Gd3AlS4Se2 (Cmc21)

The starting structure is that of Dy3GaS6 (Cmc21), with Dy replaced by Gd, the S on one of its sites replaced by Se, and Ga replaced by Al.

VASP relaxed the atoms and the lattice in PBE+U, with PBE PAW potentials (Al, S, Se, Gd), a 520 eV cutoff, Gaussian smearing of 0.05 eV, U = 6 eV on Gd f and 3×3×4 k-points along the computed cell's own vectors. The spins are collinear and spin–orbit coupling is left out, so no moment has an orbital part. An atom's moment is the part within a sphere round it, so the atoms' moments needn't add up to the cell's. In a test, a search of spin orders like the one below ended with antiparallel spins for three in four known antiferromagnets, and with parallel ones for seven in eight ferromagnets.

Computing times, on virtual CPUs of a shared server
Method | k-points | Work | Runs | Total CPU time
PBE+U (VASP) | 3×3×4 | 1 cell of 20 atoms, relaxed | 4 | 12 h
A total includes any relaxation, mostly from another method's geometry, and further runs for band edges, spin states, other properties or references, whose cells and meshes can differ.

The PBE+U formation energy is against the pure elements, each relaxed by the same method. It includes the fitted corrections of Wang et al. (2021) that the Materials Project uses: −0.503 eV for each S and −0.472 eV for each Se. In a test on known compounds, such values lay typically 0.05 eV per atom from measured enthalpies, and over 0.18 in one case of ten. It doesn't show whether the crystal is stable against other compounds.

The crystal is orthorhombic (Cmc21). Its 20-atom cell in POSCAR format:
Gd3AlS4Se2
1.0
5.4783 -6.8662 0
5.4783 6.8662 0
0 0 6.6038
Al S Se Gd
2 8 4 6
Direct
0.8031 0.1969 0.2437
0.1969 0.8031 0.7437
0.6874 0.6353 0.5636
0.3647 0.3126 0.5636
0.3126 0.3647 0.0636
0.6353 0.6874 0.0636
0.7892 0.2108 0.5845
0.2108 0.7892 0.0845
0.0428 0.9572 0.6017
0.9572 0.0428 0.1017
0.0957 0.5667 0.5615
0.4333 0.9043 0.5615
0.9043 0.4333 0.0615
0.5667 0.0957 0.0615
0.0882 0.2766 0.7757
0.7234 0.9118 0.7757
0.9118 0.7234 0.2757
0.2766 0.0882 0.2757
0.5973 0.4027 0.8533
0.4027 0.5973 0.3533

Spin moments in μB, in the same order of atoms:
PBE+U: 0.00 0.00 −0.04 −0.04 −0.04 −0.04 −0.02 −0.02 −0.03 −0.03 −0.03 −0.03 −0.03 −0.03 6.86 6.86 6.86 6.86 6.86 6.86

Property | Method and value
Net spin moment of the 20-atom cell | PBE+U gives 42.00 μB
Formation energy | PBE+U gives −2.037 eV/atom
Volume | PBE+U gives 24.84 Å³ per atom

In PBE+U the state given has parallel spins, and a gap at the computed k-points. Its spins started with sizes of 7 μB on Gd. The crystal was first relaxed from a start with parallel spins, and two other patterns of signs were then tried at that geometry. The first state is the one given. The nearest other had antiparallel spins that don't cancel, with a net moment of 14.00 μB for this cell, and lay within 1 meV per atom of Gd of it, above or below. So small a difference leaves the true order open. The relaxation kept the symmetry of the atoms and their starting spins. Any distortions of under 0.02 Å were then averaged out.